Relaxed structures: KAgCO3

In KAgCO3, one C atom in 4 was replaced by Si or Ga. All runs used one cell of 24 atoms, in which the atoms and the lattice relaxed.

KAgCO3 (Ibca), relaxed in r2SCAN:
{"group": "Ibca", "cell": {"a": 5.685, "b": 5.882, "c": 20.581}, "sites": [["Ag", "8d", 0.25, 0.1351, 0.5], ["C", "8e", 0, 0.25, 0.3727], ["K", "8e", 0, 0.25, 0.1807], ["O", "8e", 0, 0.25, 0.3108], ["O", "16f", 0.143, 0.1149, 0.4028]]}

KAgCO3 (Ibca), relaxed in PBEsol:
{"group": "Ibca", "cell": {"a": 5.622, "b": 5.867, "c": 20.55}, "sites": [["Ag", "8d", 0.25, 0.1358, 0.5], ["C", "8e", 0, 0.25, 0.3732], ["K", "8e", 0, 0.25, 0.181], ["O", "8e", 0, 0.25, 0.3109], ["O", "16f", 0.1497, 0.1182, 0.4031]]}

KAgCO3 (Ibca), relaxed in r2SCAN+D4:
{"group": "Ibca", "cell": {"a": 5.639, "b": 5.831, "c": 20.559}, "sites": [["Ag", "8d", 0.25, 0.1336, 0.5], ["C", "8e", 0, 0.25, 0.3726], ["K", "8e", 0, 0.25, 0.1812], ["O", "8e", 0, 0.25, 0.3107], ["O", "16f", 0.1436, 0.1133, 0.4027]]}

Si substituting for C in KAgCO3 (Ibca), 1 in 4, relaxed in r2SCAN:
24
Lattice="-5.7159 -0.2349 0 0.2481 5.8915 0 2.7339 -2.8283 -10.5228" pbc="T T T"
Ag -1.645 -2.305 -10.397
Ag 1.521 -0.641 -10.397
O -0.749 0.671 -8.556
O 0.873 2.275 -8.556
O -2.104 -2.375 -8.371
O 1.98 -0.571 -8.371
C 0.062 1.473 -7.938
C -2.92 -1.59 -7.75
K -2.796 1.355 -6.786
K -0.062 -1.473 -6.74
O 0.062 1.473 -6.663
O -2.92 -1.59 -6.477
O -2.796 1.355 -4.132
K 0.062 1.473 -3.989
O 0.186 4.419 -3.99
K -2.672 4.301 -3.877
C 0.186 4.419 -2.715
Si -2.796 1.355 -2.57
O -4.703 3.401 -2.09
O -0.641 5.201 -2.09
O -3.808 0.384 -1.857
O -1.784 2.326 -1.857
Ag -4.105 3.528 -0.053
Ag -1.239 5.074 -0.053

Si substituting for C in KAgCO3 (Ibca), 1 in 4, relaxed in PBEsol:
24
Lattice="-5.647 -0.247 0 0.2584 5.8718 0 2.6943 -2.8124 -10.5019" pbc="T T T"
Ag -1.629 -2.3 -10.39
Ag 1.5 -0.636 -10.39
O -0.768 0.68 -8.534
O 0.898 2.256 -8.534
O -2.044 -2.355 -8.373
O 1.915 -0.581 -8.373
C 0.065 1.468 -7.922
C -2.888 -1.591 -7.755
K -2.759 1.344 -6.769
K -0.065 -1.468 -6.723
O 0.065 1.468 -6.642
O -2.888 -1.591 -6.477
O -2.759 1.344 -4.132
K 0.065 1.468 -3.984
O 0.194 4.404 -3.966
K -2.63 4.28 -3.878
C 0.194 4.404 -2.686
Si -2.759 1.344 -2.559
O -4.599 3.394 -2.063
O -0.66 5.166 -2.063
O -3.814 0.389 -1.866
O -1.704 2.3 -1.866
Ag -4.04 3.509 -0.039
Ag -1.219 5.051 -0.039

Si substituting for C in KAgCO3 (Ibca), 1 in 4, relaxed in r2SCAN+D4:
24
Lattice="-5.6683 -0.2341 0 0.2474 5.8384 0 2.7104 -2.8021 -10.5121" pbc="T T T"
Ag -1.627 -2.291 -10.384
Ag 1.503 -0.628 -10.384
O -0.747 0.655 -8.547
O 0.87 2.264 -8.547
O -2.084 -2.365 -8.36
O 1.961 -0.554 -8.36
C 0.062 1.46 -7.93
C -2.896 -1.577 -7.74
K -2.772 1.343 -6.77
K -0.062 -1.46 -6.724
O 0.062 1.46 -6.655
O -2.896 -1.577 -6.467
O -2.772 1.343 -4.127
K 0.062 1.46 -3.994
O 0.186 4.379 -3.992
K -2.649 4.262 -3.88
C 0.186 4.379 -2.717
Si -2.772 1.343 -2.565
O -4.664 3.353 -2.093
O -0.633 5.17 -2.093
O -3.777 0.364 -1.854
O -1.768 2.321 -1.854
Ag -4.072 3.483 -0.054
Ag -1.225 5.041 -0.054

Si substituting for C in KAgCO3 (Ibca), 1 in 4, relaxed in HSE06:
24
Lattice="-5.8742 -0.2343 0 0.2451 6.119 0 2.8146 -2.9423 -10.4562" pbc="T T T"
Ag -1.686 -2.356 -10.327
Ag 1.564 -0.703 -10.327
O -0.755 0.744 -8.513
O 0.878 2.316 -8.513
O -2.177 -2.419 -8.312
O 2.054 -0.641 -8.312
C 0.061 1.53 -7.892
C -2.998 -1.647 -7.69
K -2.876 1.413 -6.773
K -0.061 -1.53 -6.713
O 0.061 1.53 -6.626
O -2.998 -1.647 -6.426
O -2.876 1.413 -4.121
K 0.061 1.53 -3.95
O 0.184 4.589 -3.96
K -2.753 4.472 -3.827
C 0.184 4.589 -2.693
Si -2.876 1.413 -2.565
O -4.846 3.601 -2.068
O -0.661 5.344 -2.068
O -3.902 0.471 -1.841
O -1.85 2.354 -1.841
Ag -4.214 3.73 -0.057
Ag -1.293 5.214 -0.057

Ga substituting for C in KAgCO3 (Ibca), 1 in 4, relaxed in r2SCAN:
24
Lattice="-5.772 -0.3031 0 0.3236 5.8573 0 2.7242 -2.7771 -10.5678" pbc="T T T"
Ag -1.729 -2.342 -10.42
Ag 1.567 -0.587 -10.42
O -0.742 0.673 -8.657
O 0.904 2.255 -8.657
O -2.108 -2.347 -8.399
O 1.946 -0.582 -8.399
C 0.081 1.464 -8.034
C -2.967 -1.616 -7.773
K -2.805 1.313 -6.805
O 0.081 1.464 -6.765
K -0.081 -1.464 -6.714
O -2.967 -1.616 -6.508
O -2.805 1.313 -4.278
K 0.081 1.464 -3.972
O 0.243 4.393 -3.99
K -2.643 4.241 -3.858
C 0.243 4.393 -2.717
Ga -2.805 1.313 -2.53
O -4.716 3.292 -2.099
O -0.57 5.191 -2.099
O -3.9 0.149 -1.745
O -1.71 2.477 -1.745
Ag -4.035 3.456 -0.115
Ag -1.252 5.027 -0.115

Ga substituting for C in KAgCO3 (Ibca), 1 in 4, relaxed in PBEsol:
24
Lattice="-5.7132 -0.315 0 0.3324 5.8551 0 2.6904 -2.7701 -10.5468" pbc="T T T"
Ag -1.715 -2.331 -10.431
Ag 1.549 -0.597 -10.431
O -0.767 0.692 -8.625
O 0.933 2.236 -8.625
O -2.039 -2.311 -8.417
O 1.873 -0.617 -8.417
C 0.083 1.464 -8.007
C -2.94 -1.621 -7.794
K -2.773 1.306 -6.78
K -0.083 -1.464 -6.682
O 0.083 1.464 -6.734
O -2.94 -1.621 -6.523
O -2.773 1.306 -4.285
K 0.083 1.464 -3.948
K -2.607 4.234 -3.86
O 0.249 4.391 -3.948
C 0.249 4.391 -2.672
Ga -2.773 1.306 -2.53
O -4.608 3.315 -2.056
O -0.607 5.153 -2.056
O -3.949 0.185 -1.788
O -1.598 2.427 -1.788
Ag -3.991 3.461 -0.081
Ag -1.224 5.007 -0.081

Ga substituting for C in KAgCO3 (Ibca), 1 in 4, relaxed in r2SCAN+D4:
24
Lattice="-5.7212 -0.2977 0 0.3181 5.8027 0 2.7015 -2.7525 -10.5589" pbc="T T T"
Ag -1.71 -2.327 -10.406
Ag 1.551 -0.574 -10.406
O -0.74 0.656 -8.649
O 0.899 2.245 -8.649
O -2.088 -2.337 -8.388
O 1.929 -0.564 -8.388
C 0.08 1.451 -8.027
C -2.94 -1.6 -7.762
K -2.781 1.302 -6.794
O 0.08 1.451 -6.758
K -0.08 -1.451 -6.7
O -2.94 -1.6 -6.497
O -2.781 1.302 -4.273
K 0.08 1.451 -3.988
O 0.239 4.352 -3.994
K -2.622 4.203 -3.865
C 0.239 4.352 -2.72
Ga -2.781 1.302 -2.527
O -4.679 3.247 -2.104
O -0.565 5.159 -2.104
O -3.862 0.131 -1.737
O -1.7 2.473 -1.737
Ag -4.005 3.41 -0.117
Ag -1.239 4.996 -0.117

Ga substituting for C in KAgCO3 (Ibca), 1 in 4, relaxed in HSE06:
24
Lattice="-5.9138 -0.3157 0 0.3347 6.0391 0 2.7895 -2.8617 -10.5464" pbc="T T T"
Ag -1.76 -2.347 -10.399
Ag 1.593 -0.672 -10.399
O -0.763 0.756 -8.652
O 0.93 2.264 -8.652
O -2.139 -2.337 -8.392
O 1.972 -0.682 -8.392
C 0.084 1.51 -8.027
C -3.041 -1.668 -7.765
K -2.873 1.352 -6.789
O 0.084 1.51 -6.766
K -0.084 -1.51 -6.693
O -3.041 -1.668 -6.508
O -2.873 1.352 -4.277
O 0.251 4.529 -3.963
K 0.084 1.51 -3.936
K -2.706 4.371 -3.847
C 0.251 4.529 -2.698
Ga -2.873 1.352 -2.537
O -4.813 3.466 -2.079
O -0.599 5.277 -2.079
O -4.021 0.248 -1.74
O -1.725 2.456 -1.74
Ag -4.134 3.641 -0.112
Ag -1.278 5.102 -0.112
